Relaxed structures: TbSe

In TbSe, every Tb atom was replaced by Zr or La. Each began in the structure of TbSe, and the atoms and the lattice relaxed within its symmetry.

ZrSe (Fm-3m), unstable to distortion according to a learned potential, relaxed in PBEsol (VASP):
{"group": "Fm-3m", "cell": {"a": 5.417}, "sites": [["Se", "4a", 0, 0, 0], ["Zr", "4b", 0, 0, 0.5]]}

ZrSe (Fm-3m), held on the lattice of TbSe, relaxed in PBEsol (VASP):
{"group": "Fm-3m", "cell": {"a": 5.74}, "sites": [["Se", "4a", 0, 0, 0], ["Zr", "4b", 0, 0, 0.5]]}
